Relaxed structures: MoGeSi

Biaxial strain was applied to MoGeSi in the (001) plane. Positive strain is tensile. Indices refer to the conventional cell of the ordered crystal (Pnma). The atoms and the rest of the lattice relaxed, so that the only stress is the imposed one.

MoGeSi (Pnma), -1.2% biaxial strain in the (001) plane, relaxed in PBEsol (GPAW):
{"group": "Pnma", "cell": {"a": 6.125, "b": 3.324, "c": 8.539}, "sites": [["Ge", "4c", 0.1407, 0.75, 0.0413], ["Mo", "4c", 0.2489, 0.75, 0.3256], ["Si", "4c", 0.0604, 0.75, 0.627]]}

MoGeSi (Pnma), +1.2% biaxial strain in the (001) plane, relaxed in PBEsol (GPAW):
{"group": "Pnma", "cell": {"a": 6.274, "b": 3.405, "c": 8.441}, "sites": [["Ge", "4c", 0.1389, 0.75, 0.0401], ["Mo", "4c", 0.2472, 0.75, 0.3267], ["Si", "4c", 0.0606, 0.75, 0.6263]]}

MoGeSi (Pnma), +2.4% biaxial strain in the (001) plane, relaxed in PBEsol (GPAW) (doubtful):
{"group": "Pnma", "cell": {"a": 6.348, "b": 3.445, "c": 8.396}, "sites": [["Ge", "4c", 0.1379, 0.75, 0.0395], ["Mo", "4c", 0.2465, 0.75, 0.3272], ["Si", "4c", 0.0606, 0.75, 0.626]]}

MoGeSi (Pnma), +2.4% biaxial strain in the (001) plane, other dimensions held, relaxed in PBEsol (GPAW):
{"group": "Pnma", "cell": {"a": 6.348, "b": 3.445, "c": 8.488}, "sites": [["Ge", "4c", 0.1386, 0.75, 0.0399], ["Mo", "4c", 0.2468, 0.75, 0.3271], ["Si", "4c", 0.0606, 0.75, 0.6265]]}
